In3Ga4Sb2As5 (R3m)

This crystal was derived from In3Ga4P2As5 (R3m; itself made from GaAs by substitution) by replacing P by Sb.

How was it computed?
r2SCAN: meta-GGA DFT (VASP), gave the structure
PBEsol: plane-wave DFT (VASP), relaxed for itself
PET-OMAD-S: machine-learned potential, relaxed for itself

Computing times, on virtual CPUs of a shared Intel Xeon server
Method | k-points | One run
r2SCAN (VASP) | 7×7×7 | 3 min on 16 CPUs
PBEsol (VASP) | 7×7×7 | 2.7 min on 8 CPUs
SCAN (VASP) | 7×7×7 | 25 min on 6 CPUs
PET-OMAD-S | n/a | under 1 s on 1 CPU
One run is the wall time to compute the 14-atom cell from scratch, at fixed geometry with those k-points, plus any analysis of its bands, orbitals and charges, which differs between methods.

Where are the atoms?
The crystal is trigonal (R3m). Its primitive cell in fractional coordinates:
a, b, c = 4.236, 4.236, 24.475 Å; α, β, γ = 90°, 94.96°, 120°
Sb 0.6493 0.8246 0.4739
Sb 0.3532 0.6766 0.0298
Ga 0.9944 0.9972 0.9916
Ga 0.5738 0.2869 0.8608
Ga 0.7221 0.861 0.5831
Ga 0.4259 0.713 0.1389
As 0.9272 0.9636 0.8908
As 0.5066 0.2533 0.7598
As 0.0751 0.5376 0.6127
As 0.2109 0.1055 0.3164
As 0.7794 0.3897 0.1691
In 0.1478 0.5739 0.7217
In 0.2825 0.1412 0.4237
In 0.8518 0.4259 0.2777

What does the calculation predict?
Property | Method and value
Formation energy (eV/atom) | r2SCAN gives −0.312, PBEsol gives −0.163, PET-OMAD-S gives −0.169
Volume per atom (Å³) | r2SCAN gives 27.03, PBEsol gives 26.79, PET-OMAD-S gives 26.76
Bulk modulus (GPa) | PET-OMAD-S gives 52

It has no band gap in r2SCAN. Local-orbital PBEsol in the program CP2K has no result, as it failed a test of convergence. The tight-binding model GFN1-xTB has no result, as it failed a test of convergence.

What is known of its stability?
At 0 K, PET-OMAD-S finds no imaginary vibration in a supercell of 56 atoms.